Crystal record: LiCu3V2F12 (Cmmm)

The starting structure is that of LiCu5F12 (Cmmm), with the Cu on one of its sites replaced by V.

VASP relaxed the atoms and the lattice in PBE+U, with PBE PAW potentials (Li_sv, F, V_pv, Cu), a 520 eV cutoff, Gaussian smearing of 0.05 eV, U = 3.25 eV on V d and 5×5×3 k-points along the computed cell's own vectors. r2SCAN was run once at that geometry, with no U, from the same starting spins. The spins are collinear and spin–orbit coupling is left out, so no moment has an orbital part. An atom's moment is the part within a sphere round it, so the atoms' moments needn't add up to the cell's. In a test, such moments on V to Ni lay typically 0.2 to 0.4 μB from measured ordered moments. In a test, a search of spin orders like the one below ended with antiparallel spins for three in four known antiferromagnets, and with parallel ones for seven in eight ferromagnets.

Computing times, on virtual CPUs of a shared Intel Xeon server
Method | k-points | Work | Runs | Total CPU time
PBE+U (VASP) | 5×5×3 | 1 cell of 18 atoms, relaxed | 11 | 15 h
r2SCAN (VASP) | 5×5×3 | 1 cell of 18 atoms, fixed geometry | 1 | 3.8 h
A total includes any relaxation, mostly from another method's geometry, and further runs for band edges, spin states, other properties or references, whose cells and meshes can differ.

In a metal, r2SCAN tends to overstate moments. The PBE+U formation energy is against the pure elements, each relaxed by the same method but with no U on V. It includes the fitted corrections of Wang et al. (2021) that the Materials Project uses: −0.462 eV for each F and −1.700 eV for each V. In a test on known compounds, such values lay typically 0.05 eV per atom from measured enthalpies, and over 0.18 in one case of ten. It doesn't show whether the crystal is stable against other compounds.

The crystal is orthorhombic (Cmmm). Its 18-atom cell in POSCAR format:
LiCu3V2F12
1.0
3.6338 -3.3085 0
3.6338 3.3085 0
0 0 9.35
Li F V Cu
1 12 2 3
Direct
0 0 0
0.1746 0.1746 0.5
0.1828 0.1828 0.179
0.1828 0.1828 0.821
0.698 0.302 0.3306
0.698 0.302 0.6694
0.6976 0.3024 0
0.3024 0.6976 0
0.302 0.698 0.3306
0.302 0.698 0.6694
0.8172 0.8172 0.179
0.8172 0.8172 0.821
0.8254 0.8254 0.5
0 0 0.3266
0 0 0.6734
0.5 0.5 0.1568
0.5 0.5 0.5
0.5 0.5 0.8432

Spin moments in μB, in the same order of atoms:
PBE+U: 0.00 0.00 0.01 0.01 −0.05 −0.05 −0.10 −0.10 −0.05 −0.05 0.01 0.01 0.00 1.88 1.88 −0.59 −0.39 −0.59
r2SCAN: 0.00 0.01 0.02 0.02 −0.05 −0.05 −0.08 −0.08 −0.05 −0.05 0.02 0.02 0.01 1.83 1.83 −0.62 −0.37 −0.62

Property | Method and value
Net spin moment of the 18-atom cell | PBE+U gives 2.00 μB, r2SCAN gives 2.00 μB
Formation energy | PBE+U gives −2.525 eV/atom
Volume | PBE+U gives 12.49 Å³ per atom

In PBE+U the state given has antiparallel spins that don't cancel, and no gap or one of under 0.1 eV. Its spins started with sizes of 3 μB on V and 1 μB on Cu. The crystal was first relaxed from a start with parallel spins, and two other patterns of signs were then tried at that geometry. The lower lay 18 meV per atom of Cu or V below the first state, so it was relaxed in its turn and is the one given. The first had parallel spins, with a net moment of 6.00 μB for this cell. An order that wasn't tried may lie lower. The relaxation kept the symmetry of the atoms and their starting spins. Any distortions of under 0.02 Å were then averaged out.